Monoclinic AgBi2S3F from first principles

The starting structure is a calculated one from the Open Quantum Materials Database.

GPAW relaxed the cell in PBEsol, with GPAW's PBE PAW data sets, plane waves to 600 eV, Gaussian smearing of 0.02 eV. That geometry also served for the hybrid HSE06 (VASP). A copy was also relaxed with the machine-learned potential PET-MAD-S 1.6.

Computing times, on virtual CPUs of a shared Intel Xeon server
Method | k-points | One run
PBEsol (GPAW) | 4×7×3 | 3.5 min on 6 CPUs
r2SCAN (VASP) | 4×7×3 | not given
B3PW91 (VASP) | 2×4×2 | not given
HSE06 (VASP) | 2×4×2 | not given
PET-MAD-S 1.6 | n/a | under 1 s on 1 CPU
One run is the wall time to compute the 14-atom cell from scratch, at fixed geometry with those k-points, plus any analysis of its bands, orbitals and charges, which differs between methods.

Spin-orbit coupling is left out of the properties listed below, though the crystal holds Bi. The formation energy's elemental references include the S8 molecule. Optical values are for the mean permittivity over polarisations, from direct transitions, broadened by 0.1 eV or more, and lack excitons, local fields and phonons. They have a k-mesh of their own (6×10×4), which can leave them a few per cent off. For HSE06 they come from the transitions of PBEsol, all moved by the difference between the direct gaps, which can jump by a few tenths of an eV where that gap changes its k-point or its bands. The onset of absorption is not the band gap. In tests on known crystals, it was typically 23% too low in PBEsol and 8% too low in r2SCAN, but 9% too high with the hybrid HSE06. In tests on transparent crystals, the index at 589 nm was typically 11% too high in PBEsol and 6% too high in r2SCAN, and 3 or 4% off with the hybrid HSE06.

Property | PBEsol | HSE06 | PET-MAD-S 1.6
Band gap (eV) | 0.47 | 1.25 | n/a
Formation energy (eV/atom) | −0.671 | n/a | −0.772
Volume per atom (Å³) | 20.84 | n/a | 21.97
Onset of strong absorption (10 per μm), in eV | 1.70 | 2.42 | n/a
Reflectance at 589 nm (%) | 48.4 | 38.7 | n/a
Refractive index at 589 nm | 4.86 | 4.29 | n/a

In PBEsol the gap is indirect; the valence edge is mainly S p and Ag d; the conduction edge is mainly Bi p and S p. The hybrid B3PW91 in the program VASP disagrees on the band gap, giving 1.60 eV.

At 0 K, PET-MAD-S 1.6 finds no imaginary vibration in a supercell of 28 atoms.

The crystal is monoclinic (P21/m). Its primitive cell in fractional coordinates:
a, b, c = 7.284, 3.921, 10.665 Å; α, β, γ = 90°, 106.67°, 90°
F 0.604 0.75 0.9405
F 0.396 0.25 0.0595
S 0.0449 0.75 0.1501
S 0.9551 0.25 0.8499
S 0.224 0.75 0.6769
S 0.776 0.25 0.3231
S 0.7016 0.75 0.5764
S 0.2984 0.25 0.4236
Ag 0.0394 0.75 0.4073
Ag 0.9606 0.25 0.5927
Bi 0.2164 0.75 0.9449
Bi 0.7836 0.25 0.0551
Bi 0.5048 0.75 0.3309
Bi 0.4952 0.25 0.6691